Relaxed structures: K2BeGeCl6

In K2BeGeCl6, every Be atom was replaced by Mg, Zn or Cd. Each began in the structure of K2BeGeCl6, and the atoms and the lattice relaxed within its symmetry.

K2BeGeCl6 (R3), relaxed in PBEsol (our DFT code) (doubtful: two programs disagree under PBEsol):
{"group": "R3", "cell": {"a": 7.018, "c": 21.321}, "sites": [["Be", "3a", 0, 0, 0.7608], ["Cl", "9b", 0.0199, 0.6047, 0.9328], ["Cl", "9b", 0.0384, 0.4208, 0.4305], ["Ge", "3a", 0, 0, 0.2093], ["K", "3a", 0, 0, 0.4972], ["K", "3a", 0, 0, 0.994]]}

K2BeGeCl6 (R3), relaxed in r2SCAN (our DFT code) (doubtful: two programs disagree under PBEsol):
{"group": "R3", "cell": {"a": 7.064, "c": 21.605}, "sites": [["Be", "3a", 0, 0, 0.2412], ["Cl", "9b", 0.0811, 0.7248, 0.3998], ["Cl", "9b", 0.0814, 0.3776, 0.9052], ["Ge", "3a", 0, 0, 0.7886], ["K", "3a", 0, 0, 0.003], ["K", "3a", 0, 0, 0.5013]]}

K2BeGeCl6 (R3), relaxed in AM05 (VASP):
{"group": "R3", "cell": {"a": 7.107, "c": 22.905}, "sites": [["Be", "3a", 0, 0, 0.7618], ["Cl", "9b", 0.0284, 0.2841, 0.7629], ["Cl", "9b", 0.0304, 0.6269, 0.9289], ["Ge", "3a", 0, 0, 0.21], ["K", "3a", 0, 0, 0.0008], ["K", "3a", 0, 0, 0.5029]]}

K2BeGeCl6 (R3), relaxed in r2SCAN+SOC (our DFT code):
{"group": "R3", "cell": {"a": 7.064, "c": 21.603}, "sites": [["Be", "3a", 0, 0, 0.7589], ["Cl", "9b", 0.024, 0.6114, 0.9332], ["Cl", "9b", 0.0339, 0.2877, 0.7614], ["Ge", "3a", 0, 0, 0.211], ["K", "3a", 0, 0, 0.4994], ["K", "3a", 0, 0, 0.9979]]}

K2BeGeCl6 (R3), relaxed in MS-B86bl (VASP):
{"group": "R3", "cell": {"a": 7.249, "c": 24.385}, "sites": [["Be", "3a", 0, 0, 0.2404], ["Cl", "9b", 0.0685, 0.6971, 0.4048], ["Cl", "9b", 0.0702, 0.3962, 0.9065], ["Ge", "3a", 0, 0, 0.786], ["K", "3a", 0, 0, 0.4944], ["K", "3a", 0, 0, 0.9942]]}

K2MgGeCl6 (R-3), relaxed in PBEsol (our DFT code):
{"group": "R-3", "cell": {"a": 7.174, "c": 17.156}, "sites": [["Cl", "18f", 0.0111, 0.4383, 0.2489], ["Ge", "3a", 0, 0, 0], ["K", "6c", 0, 0, 0.2542], ["Mg", "3b", 0, 0, 0.5]]}

K2MgGeCl6 (R-3), relaxed in r2SCAN (our DFT code):
{"group": "R-3", "cell": {"a": 7.225, "c": 17.27}, "sites": [["Cl", "18f", 0.0117, 0.4399, 0.2487], ["Ge", "3a", 0, 0, 0], ["K", "6c", 0, 0, 0.253], ["Mg", "3b", 0, 0, 0.5]]}

K2MgGeCl6 (R-3), relaxed in AM05 (VASP):
{"group": "R-3", "cell": {"a": 7.223, "c": 17.4}, "sites": [["Cl", "18f", 0.0106, 0.4421, 0.2487], ["Ge", "3a", 0, 0, 0], ["K", "6c", 0, 0, 0.2536], ["Mg", "3b", 0, 0, 0.5]]}

K2MgGeCl6 (R-3), relaxed in r2SCAN+SOC (our DFT code):
{"group": "R-3", "cell": {"a": 7.225, "c": 17.269}, "sites": [["Cl", "18f", 0.0117, 0.4399, 0.2487], ["Ge", "3a", 0, 0, 0], ["K", "6c", 0, 0, 0.253], ["Mg", "3b", 0, 0, 0.5]]}

K2MgGeCl6 (R-3), relaxed in MS-B86bl (VASP):
{"group": "R-3", "cell": {"a": 7.342, "c": 17.77}, "sites": [["Cl", "18f", 0.01, 0.4481, 0.2483], ["Ge", "3a", 0, 0, 0], ["K", "6c", 0, 0, 0.2516], ["Mg", "3b", 0, 0, 0.5]]}

K2ZnGeCl6 (R3), relaxed in AM05 (VASP):
{"group": "R3", "cell": {"a": 7.275, "c": 22.565}, "sites": [["Cl", "9b", 0.0221, 0.3804, 0.4298], ["Cl", "9b", 0.0304, 0.7357, 0.2616], ["Ge", "3a", 0, 0, 0.2085], ["K", "3a", 0, 0, 0.5071], ["K", "3a", 0, 0, 0.9999], ["Zn", "3a", 0, 0, 0.7613]]}

K2ZnGeCl6 (R3), relaxed in r2SCAN+SOC (our DFT code):
{"group": "R3", "cell": {"a": 7.229, "c": 21.115}, "sites": [["Cl", "9b", 0.0165, 0.384, 0.4277], ["Cl", "9b", 0.0272, 0.6105, 0.9355], ["Ge", "3a", 0, 0, 0.2121], ["K", "3a", 0, 0, 0.5022], ["K", "3a", 0, 0, 0.9941], ["Zn", "3a", 0, 0, 0.7532]]}

K2ZnGeCl6 (R3), relaxed in MS-B86bl (VASP):
{"group": "R3", "cell": {"a": 7.432, "c": 24.012}, "sites": [["Cl", "9b", 0.0422, 0.3668, 0.9063], ["Cl", "9b", 0.071, 0.6934, 0.405], ["Ge", "3a", 0, 0, 0.7866], ["K", "3a", 0, 0, 0.4921], ["K", "3a", 0, 0, 0.9958], ["Zn", "3a", 0, 0, 0.2407]]}

K2CdGeCl6 (R3), unstable to distortion according to a learned potential, relaxed in PBEsol (our DFT code):
{"group": "R3", "cell": {"a": 7.263, "c": 17.628}, "sites": [["Cd", "3a", 0, 0, 0.7043], ["Cl", "9b", 0.0935, 0.3368, 0.7832], ["Cl", "9b", 0.0955, 0.7564, 0.2836], ["Ge", "3a", 0, 0, 0.2041], ["K", "3a", 0, 0, 0.4713], ["K", "3a", 0, 0, 0.971]]}

K2CdGeCl6 (R3), unstable to distortion according to a learned potential, relaxed in r2SCAN (our DFT code):
{"group": "R3", "cell": {"a": 7.339, "c": 17.679}, "sites": [["Cd", "3a", 0, 0, 0.7046], ["Cl", "9b", 0.0928, 0.3353, 0.7842], ["Cl", "9b", 0.0951, 0.7565, 0.2844], ["Ge", "3a", 0, 0, 0.2046], ["K", "3a", 0, 0, 0.4679], ["K", "3a", 0, 0, 0.9681]]}

K2CdGeCl6 (R3), unstable to distortion according to a learned potential, relaxed in AM05 (VASP):
{"group": "R3", "cell": {"a": 7.32, "c": 17.865}, "sites": [["Cd", "3a", 0, 0, 0.7045], ["Cl", "9b", 0.0965, 0.3366, 0.7833], ["Cl", "9b", 0.0985, 0.7606, 0.2836], ["Ge", "3a", 0, 0, 0.2044], ["K", "3a", 0, 0, 0.4704], ["K", "3a", 0, 0, 0.971]]}

K2CdGeCl6 (R3), unstable to distortion according to a learned potential, relaxed in r2SCAN+SOC (our DFT code):
{"group": "R3", "cell": {"a": 7.343, "c": 17.645}, "sites": [["Cd", "3a", 0, 0, 0.7047], ["Cl", "9b", 0.0927, 0.3349, 0.7846], ["Cl", "9b", 0.0952, 0.7569, 0.2848], ["Ge", "3a", 0, 0, 0.2047], ["K", "3a", 0, 0, 0.4666], ["K", "3a", 0, 0, 0.9667]]}

K2CdGeCl6 (R3), unstable to distortion according to a learned potential, relaxed in MS-B86bl (VASP):
{"group": "R3", "cell": {"a": 7.464, "c": 18.164}, "sites": [["Cd", "3a", 0, 0, 0.7044], ["Cl", "9b", 0.102, 0.3348, 0.7855], ["Cl", "9b", 0.1031, 0.7676, 0.2856], ["Ge", "3a", 0, 0, 0.204], ["K", "3a", 0, 0, 0.4642], ["K", "3a", 0, 0, 0.965]]}
